Relaxed structures: VO2

In VO2, one O atom in 16 (2-fold site) was replaced by N or P. All runs used one cell of 24 atoms, in which the atoms and the lattice relaxed.

N substituting for O (2-fold site) in VO2 (Pnma), 1 in 16, spin-polarized, relaxed in PBEsol (Quantum ESPRESSO):
24
Lattice="-5.8196 3.7745 -0.0507 5.8196 3.7745 0.0507 -0.0772 -3.7745 -8.4616" pbc="T T T"
O -2.946 0.944 -7.757
O 2.911 0.944 -7.699
V -2.969 -0.958 -7.35
V 2.85 -0.929 -7.299
O 1.378 -0.933 -6.355
O 1.378 2.82 -6.355
O -1.533 -0.945 -6.336
O -1.533 2.832 -6.336
V -0.071 -0.929 -5.368
V -0.071 2.817 -5.368
O -0.108 0.944 -4.969
O -0.067 4.718 -4.961
O 0.014 -0.937 -3.502
O 0.014 2.825 -3.502
V -0.022 0.944 -3.07
V -0.004 4.718 -3.104
O 1.479 4.718 -2.176
N -1.464 0.944 -2.123
O -1.463 4.718 -2.124
O 1.414 0.944 -2.04
V -2.929 4.718 -1.153
V 2.908 4.718 -1.135
O -2.955 2.825 -0.755
O 2.864 2.837 -0.704

P substituting for O (2-fold site) in VO2 (Pnma), 1 in 16, spin-polarized, relaxed in PBEsol (Quantum ESPRESSO):
24
Lattice="-5.7127 3.7651 0.0362 5.7127 3.7651 -0.0362 0.0512 -3.7651 -8.3247" pbc="T T T"
O -2.566 0.941 -7.644
O 3.143 0.941 -7.615
V -2.557 -0.945 -7.201
V 3.156 -0.937 -7.238
O -0.992 -0.902 -6.393
O -0.992 2.784 -6.393
O 1.861 -1.002 -6.077
O 1.861 2.884 -6.077
V 0.314 -0.959 -5.239
V 0.314 2.842 -5.239
O 0.397 0.941 -4.848
O 0.153 4.706 -4.839
O 0.05 -0.959 -3.371
O 0.051 2.841 -3.371
P -2.326 0.941 -3.058
V -0.087 0.941 -3.076
V -0.202 4.706 -2.983
O -1.87 4.706 -2.444
O 0.957 0.941 -1.634
O 0.776 4.706 -1.478
V -3.066 4.706 -1.111
V 2.467 4.706 -1.099
O 2.742 2.836 -0.752
O -2.97 2.812 -0.716
